Relaxed structures: BaNiSe2

In BaNiSe2, one Se atom in 16 was replaced by As or Sb. All runs used one cell of 32 atoms, in which the atoms and the lattice relaxed.

As substituting for Se in BaNiSe2 (R-3m), 1 in 16, spin-polarized, relaxed in PBEsol (VASP):
{"group": "R3m", "cell": {"a": 8.192, "c": 38.541}, "sites": [["As", "3a", 0, 0, 0.8558], ["Ba", "3a", 0, 0, 0.2482], ["Ba", "3a", 0, 0, 0.748], ["Ba", "9b", 0.0027, 0.5013, 0.7513], ["Ba", "9b", 0.1678, 0.3357, 0.5833], ["Ni", "3a", 0, 0, 0.5021], ["Ni", "3a", 0, 0, 0.9998], ["Ni", "9b", 0.0016, 0.5008, 0.0004], ["Ni", "9b", 0.0158, 0.5079, 0.4988], ["Se", "3a", 0, 0, 0.1407], ["Se", "3a", 0, 0, 0.364], ["Se", "3a", 0, 0, 0.637], ["Se", "9b", 0.1683, 0.3367, 0.9706], ["Se", "9b", 0.1686, 0.3372, 0.6962], ["Se", "9b", 0.1698, 0.3396, 0.4718], ["Se", "9b", 0.1699, 0.3397, 0.1958]]}

Sb substituting for Se in BaNiSe2 (R-3m), 1 in 16, spin-polarized, relaxed in PBEsol (VASP):
{"group": "R3m", "cell": {"a": 8.263, "c": 38.404}, "sites": [["Ba", "3a", 0, 0, 0.2553], ["Ba", "3a", 0, 0, 0.7577], ["Ba", "9b", 0.1681, 0.3362, 0.0813], ["Ba", "9b", 0.1694, 0.3389, 0.5796], ["Ni", "3a", 0, 0, 0.4995], ["Ni", "3a", 0, 0, 0.9968], ["Ni", "9b", 0.0049, 0.5024, 0.002], ["Ni", "9b", 0.1729, 0.3458, 0.8331], ["Sb", "3a", 0, 0, 0.6461], ["Se", "3a", 0, 0, 0.1347], ["Se", "3a", 0, 0, 0.3598], ["Se", "3a", 0, 0, 0.8593], ["Se", "9b", 0.0129, 0.5064, 0.6376], ["Se", "9b", 0.0141, 0.507, 0.8632], ["Se", "9b", 0.0154, 0.5077, 0.3624], ["Se", "9b", 0.0154, 0.5077, 0.1376]]}
